Relaxed structures from a DFT study of 3C-SiC (F-43m) with P on 3.12% of the C sites (1.5×10²¹ cm⁻³); periodic array of neutral dopants, at the undoped r2SCAN lattice

They can include metastable forms, forms that only their symmetry keeps from distorting, and reference structures, such as a clean host or a free molecule. Many lattices were held, and may come from another functional.

A doped cell (31 C, 1 P and 32 Si atoms), relaxed in r2SCAN on the undoped crystal's lattice:
64
Lattice="8.7134 0 0 0 8.7134 0 0 0 8.7134" pbc="T T T"
Si 4.369 0 0.004
Si 2.184 2.186 0.004
Si 6.517 2.197 0.007
Si 0.001 4.344 0.004
Si 4.38 4.335 0.007
Si 6.529 6.53 0.004
Si 8.57 0.144 0.148
Si 2.328 6.386 0.148
C 1.094 1.121 1.125
C 5.448 1.09 1.094
C 3.274 3.264 1.094
C 7.624 3.267 1.094
C 1.09 5.41 1.125
C 5.451 5.441 1.094
C 3.304 7.625 1.124
C 7.594 7.62 1.125
Si 2.184 0.001 2.19
Si 6.518 0.003 2.2
Si 4.361 2.177 2.181
Si 8.711 2.196 2.201
Si 2.188 4.334 2.2
Si 6.537 4.354 2.181
Si 0.001 6.531 2.19
Si 4.38 6.527 2.2
C 3.274 1.09 3.268
C 7.624 1.09 3.271
C 1.092 3.266 3.268
C 5.449 3.265 3.269
C 3.274 5.441 3.271
C 7.624 5.44 3.268
C 1.092 7.622 3.269
C 5.448 7.622 3.269
Si 0.001 0 4.349
Si 4.38 0.003 4.338
Si 2.187 2.197 4.337
Si 8.711 4.333 4.338
Si 2.184 6.53 4.349
Si 6.517 6.527 4.338
Si 6.537 2.177 4.358
Si 4.361 4.354 4.358
C 1.09 1.121 5.413
C 5.451 1.09 5.445
C 3.274 3.267 5.444
C 7.624 3.263 5.445
C 1.095 5.409 5.413
C 5.448 5.441 5.445
C 3.304 7.62 5.414
C 7.594 7.624 5.414
Si 2.328 0.145 6.39
Si 8.57 6.386 6.39
Si 6.529 0 6.535
Si 0.001 2.185 6.535
Si 4.38 2.196 6.531
Si 2.184 4.345 6.534
Si 6.518 4.334 6.531
Si 4.37 6.531 6.534
C 3.304 1.121 7.628
C 7.593 1.12 7.624
C 1.092 3.265 7.626
C 5.448 3.266 7.626
C 3.304 5.41 7.623
C 7.594 5.409 7.628
P 1.093 7.622 7.626
C 5.449 7.622 7.626
